Relaxed structures: ZnS

Films of ZnS with (11-20) faces were cut to different thicknesses. Each has the bulk's composition, and bare surfaces. The in-plane lattice was held at the bulk's, and all atoms relaxed.

The (11-20) surface of ZnS (R3m), 3.8 Å film, relaxed in PBEsol (VASP):
12
Lattice="9.5571 0 0 -1.4996 6.3832 0 0 0 14.8929" pbc="T T F"
S 7.461 5.067 6.324
S 5.452 0.063 6.367
S 1.389 3.676 6.378
Zn 5.357 4.841 7.092
Zn 1.961 5.722 7.118
Zn -0.712 3.505 7.172
Zn 0.038 0.313 7.721
Zn 6.107 1.649 7.801
Zn 2.711 2.531 7.775
S 2.139 0.485 8.515
S 4.702 3.254 8.526
S 8.211 1.875 8.569

The (11-20) surface of ZnS (R3m), 5.7 Å film, relaxed in PBEsol (VASP):
18
Lattice="9.5571 0 0 -1.4996 6.3832 0 0 0 16.7858" pbc="T T F"
S 5.486 0.218 6.386
S 1.48 3.556 6.384
S 7.535 5.224 6.361
Zn -0.706 3.5 6.892
Zn 5.38 4.905 6.87
Zn 2.008 5.678 6.866
S 2.22 0.46 8.393
Zn 5.911 1.318 8.393
S 8.21 1.883 8.393
Zn 2.378 2.809 8.393
S 4.699 3.323 8.393
Zn 7.998 6.281 8.393
Zn -0.706 3.5 9.894
Zn 5.38 4.905 9.915
Zn 2.008 5.678 9.92
S 5.486 0.218 10.4
S 1.48 3.556 10.402
S 7.535 5.224 10.425

The (11-20) surface of ZnS (R3m), 7.6 Å film, relaxed in PBEsol (VASP):
24
Lattice="9.5571 0 0 -1.4996 6.3832 0 0 0 18.6786" pbc="T T F"
S 7.54 5.197 6.322
S 5.503 0.197 6.372
S 1.474 3.607 6.367
Zn 5.407 4.916 6.938
Zn -0.681 3.532 6.991
Zn 2.033 5.696 6.953
Zn 5.964 1.366 8.289
Zn 2.439 2.8 8.277
Zn 8.009 6.332 8.264
S 2.223 0.478 8.422
S 4.723 3.332 8.419
S 8.239 1.909 8.452
S 7.489 5.101 10.227
S 5.473 0.141 10.259
S 1.473 3.67 10.257
Zn 8.759 3.141 10.415
Zn 5.215 4.557 10.39
Zn 1.689 5.991 10.401
Zn 0.069 0.34 11.687
Zn 6.157 1.725 11.74
Zn 2.783 2.505 11.726
S 2.224 0.416 12.311
S 4.753 3.388 12.307
S 8.29 2.006 12.357
